Computed properties of Cs2Ge2TeSeS4 (P1)

This crystal was modelled from CsSnS3 (P-1) by replacing 33.3% of the S by Te in an ordered pattern, then replacing Sn by Ge, then replacing 50% of the Te by Se in an ordered pattern.

r2SCAN: meta-GGA DFT (our DFT code), gave the structure
HSE06: hybrid DFT (VASP), at the r2SCAN geometry

Computing times, on virtual CPUs of a shared AMD EPYC server
Method | k-points | One run
r2SCAN (our DFT code) | 4×4×4 | 2.9 min on 1 CPU
r2SCAN+D3(BJ)-ATM (our DFT code) | 4×4×4 | 95 s on 1 CPU
HSE06 (VASP) | 2×2×2 | not given
DD-RSH-CAM (VASP) | 2×2×2 | not given
One run is the wall time to compute the 10-atom cell from scratch, at fixed geometry with those k-points, plus any analysis of its bands, orbitals and charges, which differs between methods. One run of DD-RSH-CAM (VASP) leaves out the run for its permittivity.

Spin-orbit coupling is left out of the properties listed below, though the crystal holds Te. The formation energy's elemental references include the S8 molecule.

data_Cs2Ge2TeSeS4
_symmetry_space_group_name_H-M 'P1'
_symmetry_Int_Tables_number 1
_cell_length_a 7.145
_cell_length_b 7.377
_cell_length_c 7.531
_cell_angle_alpha 84.98
_cell_angle_beta 68.45
_cell_angle_gamma 75.08
loop_
_atom_site_label
_atom_site_fract_x
_atom_site_fract_y
_atom_site_fract_z
S1 0.597 0.9116 0.4487
S2 0.3191 0.0787 0.6307
Se1 0.1447 0.8269 0.3431
S3 0.8219 0.2272 0.6058
Te1 0.7314 0.7676 0.9194
S4 0.2629 0.3208 0.188
Ge1 0.8167 0.9194 0.6025
Ge2 0.1589 0.1358 0.4097
Cs1 0.3333 0.5842 0.7608
Cs2 0.814 0.228 0.0913

Method | Band gap (eV) | Formation energy (eV/atom) | Volume per atom (Å³) | Mean static permittivity
r2SCAN | 1.91 | −0.737 | 35.68 | 7.1
HSE06 | 2.52 | n/a | n/a | n/a

In r2SCAN the gap is indirect. The hybrid DD-RSH-CAM in the program VASP disagrees on the band gap, giving 3.41 eV. Local-orbital PBEsol in the program CP2K disagrees on the band gap, giving 1.09 eV. mBEEF in the program VASP has no result, as its relaxation didn't settle in 14 steps. The machine-learned potential MACE-MPA-0 has no result, as it relaxes the crystal to another structure.

At 0 K, r2SCAN finds no imaginary vibration at the zone centre.